Relaxed structures: C6H12

Hydrostatic pressure was applied to C6H12. The atoms and the lattice relaxed at each pressure.

C6H12 (P21/c), relaxed in HSE06+D3 (VASP):
{"group": "P2_1/c", "cell": {"a": 5.269, "b": 10.996, "c": 10.203, "beta": 112.6}, "sites": [["C", "4e", 0.0213, 0.1576, 0.715], ["C", "4e", 0.1414, 0.1462, 0.1158], ["C", "4e", 0.2429, 0.2453, 0.7154], ["C", "4e", 0.3875, 0.0599, 0.1618], ["C", "4e", 0.3999, 0.1927, 0.3577], ["C", "4e", 0.4546, 0.5843, 0.1781], ["H", "4e", 0.0315, 0.604, 0.3666], ["H", "4e", 0.0683, 0.1709, 0.0039], ["H", "4e", 0.0784, 0.6138, 0.8881], ["H", "4e", 0.1055, 0.0859, 0.7939], ["H", "4e", 0.1376, 0.705, 0.7604], ["H", "4e", 0.2394, 0.6055, 0.1558], ["H", "4e", 0.2522, 0.1604, 0.4017], ["H", "4e", 0.3265, 0.535, 0.6395], ["H", "4e", 0.392, 0.1958, 0.6843], ["H", "4e", 0.4536, 0.5047, 0.1139], ["H", "4e", 0.4591, 0.7461, 0.5636], ["H", "4e", 0.4829, 0.5809, 0.397]]}

C6H12 (P21/c), relaxed in rVV10 (our DFT code):
{"group": "P2_1/c", "cell": {"a": 5.212, "b": 10.892, "c": 10.11, "beta": 112.4}, "sites": [["C", "4e", 0.0156, 0.1553, 0.7141], ["C", "4e", 0.1413, 0.1453, 0.1142], ["C", "4e", 0.2431, 0.2439, 0.715], ["C", "4e", 0.3916, 0.057, 0.162], ["C", "4e", 0.4026, 0.1938, 0.3603], ["C", "4e", 0.4488, 0.5827, 0.175], ["H", "4e", 0.0359, 0.6029, 0.3687], ["H", "4e", 0.0698, 0.1702, 0.0007], ["H", "4e", 0.0874, 0.6121, 0.8912], ["H", "4e", 0.0994, 0.0815, 0.793], ["H", "4e", 0.1441, 0.704, 0.7597], ["H", "4e", 0.2298, 0.604, 0.1524], ["H", "4e", 0.2518, 0.1616, 0.4053], ["H", "4e", 0.3289, 0.5395, 0.6403], ["H", "4e", 0.3942, 0.1931, 0.6834], ["H", "4e", 0.4491, 0.5023, 0.1094], ["H", "4e", 0.4542, 0.7434, 0.5606], ["H", "4e", 0.4753, 0.5775, 0.3974]]}

C6H12 (P21/c), relaxed in r2SCAN+D3(BJ) (our DFT code):
{"group": "P2_1/c", "cell": {"a": 5.237, "b": 10.889, "c": 10.126, "beta": 112.59}, "sites": [["C", "4e", 0.0207, 0.1558, 0.7146], ["C", "4e", 0.141, 0.1456, 0.1151], ["C", "4e", 0.2446, 0.2443, 0.7151], ["C", "4e", 0.3887, 0.0579, 0.1617], ["C", "4e", 0.4017, 0.1932, 0.3591], ["C", "4e", 0.4512, 0.5832, 0.1765], ["H", "4e", 0.0327, 0.6038, 0.3664], ["H", "4e", 0.0675, 0.1704, 0.0023], ["H", "4e", 0.0821, 0.6129, 0.8899], ["H", "4e", 0.1053, 0.0828, 0.793], ["H", "4e", 0.1366, 0.7042, 0.759], ["H", "4e", 0.2351, 0.6049, 0.1547], ["H", "4e", 0.2516, 0.1607, 0.4025], ["H", "4e", 0.3271, 0.5379, 0.6398], ["H", "4e", 0.3946, 0.1947, 0.6836], ["H", "4e", 0.4498, 0.5032, 0.1114], ["H", "4e", 0.4568, 0.7449, 0.5615], ["H", "4e", 0.4811, 0.579, 0.3977]]}

C6H12 (P21/c), at 1 GPa, relaxed in HSE06+D3 (VASP):
{"group": "P2_1/c", "cell": {"a": 5.122, "b": 10.754, "c": 9.908, "beta": 112.76}, "sites": [["C", "4e", 0.017, 0.1534, 0.7165], ["C", "4e", 0.1377, 0.1462, 0.1139], ["C", "4e", 0.2435, 0.2435, 0.7169], ["C", "4e", 0.3907, 0.0581, 0.1605], ["C", "4e", 0.4042, 0.1924, 0.3631], ["C", "4e", 0.4452, 0.5826, 0.1745], ["H", "4e", 0.0396, 0.6032, 0.368], ["H", "4e", 0.0615, 0.172, 0.9988], ["H", "4e", 0.083, 0.6073, 0.8892], ["H", "4e", 0.104, 0.0813, 0.799], ["H", "4e", 0.1486, 0.7018, 0.7602], ["H", "4e", 0.2244, 0.6053, 0.1519], ["H", "4e", 0.2517, 0.1583, 0.4073], ["H", "4e", 0.328, 0.5388, 0.6373], ["H", "4e", 0.3977, 0.1933, 0.6855], ["H", "4e", 0.4416, 0.5009, 0.1086], ["H", "4e", 0.4515, 0.7454, 0.5549], ["H", "4e", 0.4772, 0.5799, 0.4003]]}

C6H12 (P21/c), at 1 GPa, relaxed in rVV10 (our DFT code):
{"group": "P2_1/c", "cell": {"a": 5.082, "b": 10.692, "c": 9.851, "beta": 112.31}, "sites": [["C", "4e", 0.0123, 0.1532, 0.7163], ["C", "4e", 0.1395, 0.1444, 0.1128], ["C", "4e", 0.2444, 0.2436, 0.7169], ["C", "4e", 0.3962, 0.0548, 0.1604], ["C", "4e", 0.4065, 0.1919, 0.3652], ["C", "4e", 0.4404, 0.5798, 0.1724], ["H", "4e", 0.0412, 0.6008, 0.3693], ["H", "4e", 0.0653, 0.1707, 0.9967], ["H", "4e", 0.0905, 0.6079, 0.8911], ["H", "4e", 0.0982, 0.0791, 0.7983], ["H", "4e", 0.1531, 0.7029, 0.7584], ["H", "4e", 0.2162, 0.602, 0.1492], ["H", "4e", 0.2514, 0.158, 0.4104], ["H", "4e", 0.3332, 0.5433, 0.637], ["H", "4e", 0.4002, 0.1921, 0.6849], ["H", "4e", 0.4402, 0.0028, 0.606], ["H", "4e", 0.4476, 0.7447, 0.5528], ["H", "4e", 0.468, 0.5772, 0.4005]]}

C6H12 (P21/c), at 1 GPa, relaxed in r2SCAN+D3(BJ) (our DFT code):
{"group": "P2_1/c", "cell": {"a": 5.094, "b": 10.657, "c": 9.822, "beta": 112.52}, "sites": [["C", "4e", 0.0178, 0.1519, 0.7166], ["C", "4e", 0.1383, 0.1457, 0.1131], ["C", "4e", 0.2462, 0.2427, 0.7167], ["C", "4e", 0.3918, 0.0558, 0.1599], ["C", "4e", 0.4063, 0.1925, 0.3644], ["C", "4e", 0.4425, 0.581, 0.1735], ["H", "4e", 0.0401, 0.6033, 0.3676], ["H", "4e", 0.0625, 0.1717, 0.9972], ["H", "4e", 0.0848, 0.6064, 0.8902], ["H", "4e", 0.1049, 0.0786, 0.7989], ["H", "4e", 0.1461, 0.7014, 0.7583], ["H", "4e", 0.2211, 0.6038, 0.1517], ["H", "4e", 0.2513, 0.1585, 0.4082], ["H", "4e", 0.328, 0.542, 0.6371], ["H", "4e", 0.4014, 0.1924, 0.6846], ["H", "4e", 0.4392, 0.0011, 0.6067], ["H", "4e", 0.449, 0.7449, 0.5529], ["H", "4e", 0.4754, 0.5775, 0.4017]]}

C6H12 (P21/c), at 2 GPa, relaxed in HSE06+D3 (VASP):
{"group": "P2_1/c", "cell": {"a": 5.039, "b": 10.586, "c": 9.744, "beta": 113.63}, "sites": [["C", "4e", 0.0156, 0.1455, 0.7187], ["C", "4e", 0.1303, 0.1515, 0.1115], ["C", "4e", 0.2433, 0.2379, 0.7186], ["C", "4e", 0.3863, 0.0608, 0.1582], ["C", "4e", 0.4076, 0.1949, 0.3669], ["C", "4e", 0.4397, 0.585, 0.1732], ["H", "4e", 0.0502, 0.1789, 0.9943], ["H", "4e", 0.0506, 0.6084, 0.3707], ["H", "4e", 0.0847, 0.5965, 0.8881], ["H", "4e", 0.1076, 0.0742, 0.8055], ["H", "4e", 0.1556, 0.6942, 0.7605], ["H", "4e", 0.2158, 0.6096, 0.1511], ["H", "4e", 0.2518, 0.1589, 0.4097], ["H", "4e", 0.3189, 0.5372, 0.6342], ["H", "4e", 0.4015, 0.1875, 0.688], ["H", "4e", 0.4301, 0.5014, 0.1061], ["H", "4e", 0.4445, 0.7431, 0.5472], ["H", "4e", 0.4821, 0.5819, 0.4046]]}

C6H12 (P21/c), at 2 GPa, relaxed in rVV10 (our DFT code):
{"group": "P2_1/c", "cell": {"a": 5.019, "b": 10.533, "c": 9.729, "beta": 113.35}, "sites": [["C", "4e", 0.0103, 0.1455, 0.7164], ["C", "4e", 0.1333, 0.1493, 0.1101], ["C", "4e", 0.2438, 0.2377, 0.7171], ["C", "4e", 0.3934, 0.0576, 0.1588], ["C", "4e", 0.411, 0.1958, 0.3677], ["C", "4e", 0.4325, 0.5838, 0.1712], ["H", "4e", 0.0504, 0.6055, 0.3726], ["H", "4e", 0.0553, 0.1764, 0.992], ["H", "4e", 0.0913, 0.5965, 0.8914], ["H", "4e", 0.1003, 0.0728, 0.8032], ["H", "4e", 0.1612, 0.6961, 0.7624], ["H", "4e", 0.2065, 0.6088, 0.1492], ["H", "4e", 0.2541, 0.1596, 0.4118], ["H", "4e", 0.3267, 0.5418, 0.6361], ["H", "4e", 0.402, 0.1859, 0.6855], ["H", "4e", 0.4233, 0.0002, 0.6026], ["H", "4e", 0.4408, 0.7403, 0.5471], ["H", "4e", 0.4724, 0.5786, 0.4043]]}

C6H12 (P21/c), at 2 GPa, relaxed in r2SCAN+D3(BJ) (our DFT code):
{"group": "P2_1/c", "cell": {"a": 5.012, "b": 10.519, "c": 9.655, "beta": 113.37}, "sites": [["C", "4e", 0.0177, 0.1441, 0.7194], ["C", "4e", 0.1303, 0.1514, 0.1109], ["C", "4e", 0.2465, 0.2373, 0.7188], ["C", "4e", 0.3862, 0.0589, 0.1569], ["C", "4e", 0.41, 0.1945, 0.3684], ["C", "4e", 0.437, 0.5835, 0.1729], ["H", "4e", 0.0499, 0.1792, 0.9929], ["H", "4e", 0.0513, 0.609, 0.3699], ["H", "4e", 0.0832, 0.5949, 0.8882], ["H", "4e", 0.1099, 0.0726, 0.8069], ["H", "4e", 0.1535, 0.6938, 0.7593], ["H", "4e", 0.213, 0.6085, 0.1521], ["H", "4e", 0.2518, 0.1582, 0.4107], ["H", "4e", 0.3176, 0.5397, 0.6334], ["H", "4e", 0.406, 0.1872, 0.6876], ["H", "4e", 0.4263, 0.0005, 0.6048], ["H", "4e", 0.4415, 0.7437, 0.5445], ["H", "4e", 0.4822, 0.5798, 0.4071]]}

C6H12 (P21/c), at 3 GPa, relaxed in HSE06+D3 (VASP):
{"group": "P2_1/c", "cell": {"a": 4.974, "b": 10.463, "c": 9.612, "beta": 114.02}, "sites": [["C", "4e", 0.0142, 0.1425, 0.7215], ["C", "4e", 0.1275, 0.1534, 0.1108], ["C", "4e", 0.244, 0.2359, 0.7211], ["C", "4e", 0.3866, 0.0614, 0.1571], ["C", "4e", 0.4101, 0.1945, 0.3708], ["C", "4e", 0.435, 0.5845, 0.1713], ["H", "4e", 0.0451, 0.1824, 0.9921], ["H", "4e", 0.0557, 0.6096, 0.3717], ["H", "4e", 0.0868, 0.5919, 0.8864], ["H", "4e", 0.1083, 0.0714, 0.8108], ["H", "4e", 0.1605, 0.6921, 0.7592], ["H", "4e", 0.2082, 0.6101, 0.1485], ["H", "4e", 0.2515, 0.1568, 0.4126], ["H", "4e", 0.3177, 0.5375, 0.6315], ["H", "4e", 0.4052, 0.1849, 0.6913], ["H", "4e", 0.4234, 0.0008, 0.604], ["H", "4e", 0.4399, 0.7438, 0.5404], ["H", "4e", 0.4808, 0.5835, 0.4063]]}

C6H12 (P21/c), at 3 GPa, relaxed in rVV10 (our DFT code):
{"group": "P2_1/c", "cell": {"a": 4.968, "b": 10.436, "c": 9.615, "beta": 114.06}, "sites": [["C", "4e", 0.0108, 0.1399, 0.7204], ["C", "4e", 0.1262, 0.1542, 0.1084], ["C", "4e", 0.2434, 0.2341, 0.7201], ["C", "4e", 0.3874, 0.0606, 0.1556], ["C", "4e", 0.4113, 0.1954, 0.3713], ["C", "4e", 0.4315, 0.5844, 0.1711], ["H", "4e", 0.0448, 0.184, 0.9892], ["H", "4e", 0.0596, 0.6102, 0.3748], ["H", "4e", 0.0895, 0.5881, 0.8879], ["H", "4e", 0.1052, 0.0687, 0.8111], ["H", "4e", 0.166, 0.6904, 0.7613], ["H", "4e", 0.2035, 0.6108, 0.1487], ["H", "4e", 0.2512, 0.157, 0.4131], ["H", "4e", 0.3172, 0.5393, 0.6305], ["H", "4e", 0.406, 0.1823, 0.6905], ["H", "4e", 0.4188, 0.0017, 0.6032], ["H", "4e", 0.4376, 0.7423, 0.5391], ["H", "4e", 0.4788, 0.5822, 0.4084]]}

C6H12 (P21/c), at 3 GPa, relaxed in r2SCAN+D3(BJ) (our DFT code):
{"group": "P2_1/c", "cell": {"a": 4.951, "b": 10.401, "c": 9.542, "beta": 113.83}, "sites": [["C", "4e", 0.0154, 0.1408, 0.7218], ["C", "4e", 0.1268, 0.1536, 0.1099], ["C", "4e", 0.2463, 0.2349, 0.7209], ["C", "4e", 0.3861, 0.0601, 0.1557], ["C", "4e", 0.412, 0.1946, 0.3718], ["C", "4e", 0.4333, 0.5834, 0.1712], ["H", "4e", 0.0436, 0.1829, 0.9907], ["H", "4e", 0.0566, 0.6104, 0.371], ["H", "4e", 0.0856, 0.5895, 0.8865], ["H", "4e", 0.1098, 0.0698, 0.8123], ["H", "4e", 0.1595, 0.6914, 0.7589], ["H", "4e", 0.206, 0.609, 0.1492], ["H", "4e", 0.2512, 0.1569, 0.4132], ["H", "4e", 0.3164, 0.5394, 0.6302], ["H", "4e", 0.4084, 0.1841, 0.6904], ["H", "4e", 0.422, 0.0023, 0.6033], ["H", "4e", 0.437, 0.7439, 0.5385], ["H", "4e", 0.4812, 0.5823, 0.4086]]}
